Relaxed structures: YRh3P

In YRh3P, every Rh atom was replaced by Cu, Pd or Au. Each began in the structure of YRh3P, and the atoms and the lattice relaxed within its symmetry.

YRh3P (I4mm), relaxed in PBEsol (our DFT code):
{"group": "I4mm", "cell": {"a": 3.937, "c": 10.337}, "sites": [["P", "2a", 0, 0, 0.3686], ["Rh", "2a", 0, 0, 0.5802], ["Rh", "4b", 0, 0.5, 0.2549], ["Y", "2a", 0, 0, 0.9993]]}

YRh3P (I4mm), relaxed in LDA (GPAW):
{"group": "I4mm", "cell": {"a": 3.91, "c": 10.296}, "sites": [["P", "2a", 0, 0, 0.3693], ["Rh", "2a", 0, 0, 0.5807], ["Rh", "4b", 0, 0.5, 0.2545], ["Y", "2a", 0, 0, 0.999]]}

YRh3P (I4mm), relaxed in mBEEF (VASP):
{"group": "I4mm", "cell": {"a": 3.957, "c": 10.325}, "sites": [["P", "2a", 0, 0, 0.3671], ["Rh", "2a", 0, 0, 0.5789], ["Rh", "4b", 0, 0.5, 0.256], ["Y", "2a", 0, 0, 0.0001]]}

YRh3P (I4mm), relaxed in HSEsol+SOC (our DFT code):
{"group": "I4mm", "cell": {"a": 3.936, "c": 10.205}, "sites": [["P", "2a", 0, 0, 0.3658], ["Rh", "2a", 0, 0, 0.5771], ["Rh", "4b", 0, 0.5, 0.2566], ["Y", "2a", 0, 0, 0.0019]]}

YRh3P (I4mm), relaxed in HSE06 (our DFT code):
{"group": "I4mm", "cell": {"a": 3.973, "c": 10.256}, "sites": [["P", "2a", 0, 0, 0.3649], ["Rh", "2a", 0, 0, 0.576], ["Rh", "4b", 0, 0.5, 0.2574], ["Y", "2a", 0, 0, 0.0024]]}

YCu3P (I4mm), relaxed in LDA (GPAW):
{"group": "I4mm", "cell": {"a": 3.809, "c": 9.954}, "sites": [["Cu", "2a", 0, 0, 0.5992], ["Cu", "4b", 0, 0.5, 0.2465], ["P", "2a", 0, 0, 0.377], ["Y", "2a", 0, 0, 0.9888]]}

YCu3P (I4mm), relaxed in mBEEF (VASP):
{"group": "I4mm", "cell": {"a": 3.855, "c": 10.206}, "sites": [["Cu", "2a", 0, 0, 0.6007], ["Cu", "4b", 0, 0.5, 0.2449], ["P", "2a", 0, 0, 0.3786], ["Y", "2a", 0, 0, 0.9888]]}

YCu3P (I4mm), relaxed in r2SCAN (our DFT code):
{"group": "I4mm", "cell": {"a": 3.863, "c": 10.183}, "sites": [["Cu", "2a", 0, 0, 0.5986], ["Cu", "4b", 0, 0.5, 0.246], ["P", "2a", 0, 0, 0.3776], ["Y", "2a", 0, 0, 0.9897]]}

YCu3P (I4mm), relaxed in HSEsol+SOC (our DFT code):
{"group": "I4mm", "cell": {"a": 3.831, "c": 10.242}, "sites": [["Cu", "2a", 0, 0, 0.598], ["Cu", "4b", 0, 0.5, 0.2474], ["P", "2a", 0, 0, 0.379], ["Y", "2a", 0, 0, 0.9863]]}

YCu3P (I4mm), relaxed in HSE06 (our DFT code):
{"group": "I4mm", "cell": {"a": 3.863, "c": 10.423}, "sites": [["Cu", "2a", 0, 0, 0.5977], ["Cu", "4b", 0, 0.5, 0.2474], ["P", "2a", 0, 0, 0.3803], ["Y", "2a", 0, 0, 0.9852]]}

YPd3P (I4mm), relaxed in LDA (GPAW):
{"group": "I4mm", "cell": {"a": 3.922, "c": 10.679}, "sites": [["P", "2a", 0, 0, 0.3729], ["Pd", "2a", 0, 0, 0.5823], ["Pd", "4b", 0, 0.5, 0.255], ["Y", "2a", 0, 0, 0.9928]]}

YPd3P (I4mm), relaxed in mBEEF (VASP):
{"group": "I4mm", "cell": {"a": 3.995, "c": 10.706}, "sites": [["P", "2a", 0, 0, 0.3708], ["Pd", "2a", 0, 0, 0.5814], ["Pd", "4b", 0, 0.5, 0.2567], ["Y", "2a", 0, 0, 0.9924]]}

YPd3P (I4mm), relaxed in r2SCAN (our DFT code):
{"group": "I4mm", "cell": {"a": 3.997, "c": 10.805}, "sites": [["P", "2a", 0, 0, 0.3721], ["Pd", "2a", 0, 0, 0.5819], ["Pd", "4b", 0, 0.5, 0.2562], ["Y", "2a", 0, 0, 0.9916]]}

YPd3P (I4mm), relaxed in HSEsol+SOC (our DFT code):
{"group": "I4mm", "cell": {"a": 3.952, "c": 10.73}, "sites": [["P", "2a", 0, 0, 0.3718], ["Pd", "2a", 0, 0, 0.5811], ["Pd", "4b", 0, 0.5, 0.2568], ["Y", "2a", 0, 0, 0.9916]]}

YPd3P (I4mm), relaxed in HSE06 (our DFT code):
{"group": "I4mm", "cell": {"a": 3.994, "c": 10.812}, "sites": [["P", "2a", 0, 0, 0.3715], ["Pd", "2a", 0, 0, 0.5808], ["Pd", "4b", 0, 0.5, 0.2576], ["Y", "2a", 0, 0, 0.9905]]}

YAu3P (I4mm), unstable to distortion according to a learned potential, relaxed in LDA (GPAW):
{"group": "I4mm", "cell": {"a": 4.044, "c": 11.455}, "sites": [["Au", "2a", 0, 0, 0.5876], ["Au", "4b", 0, 0.5, 0.2541], ["P", "2a", 0, 0, 0.3859], ["Y", "2a", 0, 0, 0.9762]]}

YAu3P (I4mm), unstable to distortion according to a learned potential, relaxed in mBEEF (VASP) (doubtful: it relaxed to a cell whose proportions differ from the given one's by over 8%):
{"group": "I4mm", "cell": {"a": 4.23, "c": 10.664}, "sites": [["Au", "2a", 0, 0, 0.5859], ["Au", "4b", 0, 0.5, 0.2542], ["P", "2a", 0, 0, 0.3703], ["Y", "2a", 0, 0, 0.9934]]}

YAu3P (I4mm), unstable to distortion according to a learned potential, relaxed in HSEsol+SOC (our DFT code):
{"group": "I4mm", "cell": {"a": 4.095, "c": 11.199}, "sites": [["Au", "2a", 0, 0, 0.5867], ["Au", "4b", 0, 0.5, 0.2543], ["P", "2a", 0, 0, 0.3814], ["Y", "2a", 0, 0, 0.9815]]}

YCu3P (I4mm), held on the lattice of YRh3P, relaxed in PBEsol (our DFT code):
{"group": "I4mm", "cell": {"a": 3.937, "c": 10.337}, "sites": [["Cu", "2a", 0, 0, 0.5987], ["Cu", "4b", 0, 0.5, 0.2472], ["P", "2a", 0, 0, 0.3774], ["Y", "2a", 0, 0, 0.9876]]}

YCu3P (I4mm), held on the lattice of YRh3P, relaxed in LDA (GPAW):
{"group": "I4mm", "cell": {"a": 3.91, "c": 10.296}, "sites": [["Cu", "2a", 0, 0, 0.5993], ["Cu", "4b", 0, 0.5, 0.2469], ["P", "2a", 0, 0, 0.3777], ["Y", "2a", 0, 0, 0.9873]]}

YCu3P (I4mm), held on the lattice of YRh3P, relaxed in mBEEF (VASP):
{"group": "I4mm", "cell": {"a": 3.957, "c": 10.324}, "sites": [["Cu", "2a", 0, 0, 0.6002], ["Cu", "4b", 0, 0.5, 0.2459], ["P", "2a", 0, 0, 0.3775], ["Y", "2a", 0, 0, 0.9885]]}

YCu3P (I4mm), held on the lattice of YRh3P, relaxed in r2SCAN (our DFT code):
{"group": "I4mm", "cell": {"a": 3.962, "c": 10.403}, "sites": [["Cu", "2a", 0, 0, 0.599], ["Cu", "4b", 0, 0.5, 0.246], ["P", "2a", 0, 0, 0.3779], ["Y", "2a", 0, 0, 0.9891]]}

YCu3P (I4mm), held on the lattice of YRh3P, relaxed in HSEsol+SOC (our DFT code):
{"group": "I4mm", "cell": {"a": 3.939, "c": 10.19}, "sites": [["Cu", "2a", 0, 0, 0.599], ["Cu", "4b", 0, 0.5, 0.2475], ["P", "2a", 0, 0, 0.3773], ["Y", "2a", 0, 0, 0.9866]]}

YCu3P (I4mm), held on the lattice of YRh3P, relaxed in HSE06 (our DFT code):
{"group": "I4mm", "cell": {"a": 3.984, "c": 10.203}, "sites": [["Cu", "2a", 0, 0, 0.5991], ["Cu", "4b", 0, 0.5, 0.2474], ["P", "2a", 0, 0, 0.3773], ["Y", "2a", 0, 0, 0.9868]]}
